Crystal record: AgPS2 (R-3)

This crystal was derived from AgAsS2 (R-3) by replacing As by P.

VASP relaxed the cell in PBEsol, with PBE PAW potentials (P, S, Ag), a 450 eV cutoff, Gaussian smearing of 0.02 eV. A copy was also relaxed with the machine-learned potential PET-MAD-S 1.6.

Computing times, on virtual CPUs of a shared server
Method | k-points | One run
PBEsol (VASP) | 3×3×3 | 4.3 min on 1 CPU
PET-MAD-S 1.6 | n/a | under 1 s on 1 CPU
One run is the wall time to compute the 24-atom cell from scratch, at fixed geometry with those k-points, plus any analysis of its bands, orbitals and charges, which differs between methods.

The formation energy's elemental references include orthorhombic P and the S8 molecule. In PBEsol, the conduction edge lies off the points of symmetry and was only roughly located, which at times puts the electron mass 10% or more off.

Trigonal, R-3 (No. 148, hexagonal axes), with a = 13.373 Å, c = 9.239 Å
S 18f (0.1588, 0.1161, 0.180), 18f (0.0845, 0.3068, 0.164)
P 18f (0.0440, 0.1607, 0.293)
Ag 18f (0.2578, 0.3401, 0.013)

Ag has 4 S at 2.55 to 2.61 Å; P has 3 S at 2.11 to 2.19 Å.

Band gap (eV): PBEsol gives 1.47
Formation energy (eV/atom): PBEsol gives −0.147, PET-MAD-S 1.6 gives −0.199
Volume per atom (Å³): PBEsol gives 19.87, PET-MAD-S 1.6 gives 21.49
Bulk modulus (GPa): PET-MAD-S 1.6 gives 33
Harmonic-mean electron mass (m_e): PBEsol gives 1.714
Harmonic-mean hole mass (m_e): PBEsol gives 2.22

In PBEsol the gap is indirect; the valence edge is mainly S p and Ag d; the conduction edge is mainly S p and P p.

At 0 K, PET-MAD-S 1.6 finds no imaginary vibration at the zone centre.